In3B3P5As (P3m1)

The starting structure is that of BP (P6_3mc), with 1/6 of the P replaced by As and 1/2 of the B replaced by In in one ordered arrangement.

The geometry is from PBE (VASP, 520 eV cutoff) under symmetry constraints. Values from the machine-learned potential PET-OMAD-S follow a separate relaxation.

Computing times, on virtual CPUs of a shared server
Method | k-points | One run
PBE (VASP) | 10×10×2 | 2.8 min on 2 CPUs
r2SCAN (VASP) | 10×10×2 | 27 min on 2 CPUs
PET-OMAD-S | n/a | under 1 s on 1 CPU
One run is the wall time to compute the 12-atom cell from scratch, at fixed geometry with those k-points, plus any analysis of its bands, orbitals and charges, which differs between methods.

The density of states is a broadened average over interpolated bands, and can be 20% or more from the value at the Fermi level itself. The formation energy's elemental references include orthorhombic P.

data_In3B3P5As
_symmetry_space_group_name_H-M 'P3m1'
_symmetry_Int_Tables_number 156
_cell_length_a 3.695
_cell_length_b 3.695
_cell_length_c 19.139
_cell_angle_alpha 90
_cell_angle_beta 90
_cell_angle_gamma 120
loop_
_atom_site_label
_atom_site_fract_x
_atom_site_fract_y
_atom_site_fract_z
B1 0.3333 0.6667 0.0119
B2 0.6667 0.3333 0.4873
B3 0.3333 0.6667 0.3415
P1 0.6667 0.3333 0.3111
P2 0.3333 0.6667 0.1143
P3 0.6667 0.3333 0.5898
P4 0.6667 0.3333 0.9802
P5 0.3333 0.6667 0.7836
As1 0.3333 0.6667 0.452
In1 0.6667 0.3333 0.178
In2 0.6667 0.3333 0.8471
In3 0.3333 0.6667 0.6533

Property | Method and value
Formation energy (eV/atom) | PBE gives 0.172, PET-OMAD-S gives 0.144
Volume per atom (Å³) | PBE gives 18.86, PET-OMAD-S gives 18.13
Density of states within 0.4 eV of E_F (states/eV per atom) | PBE gives 0.12

It has no band gap in PBE.

At 0 K, PET-OMAD-S finds it unstable, with imaginary vibration in a supercell of 48 atoms (down to 34i cm⁻¹). In PBE it is unstable against its elements.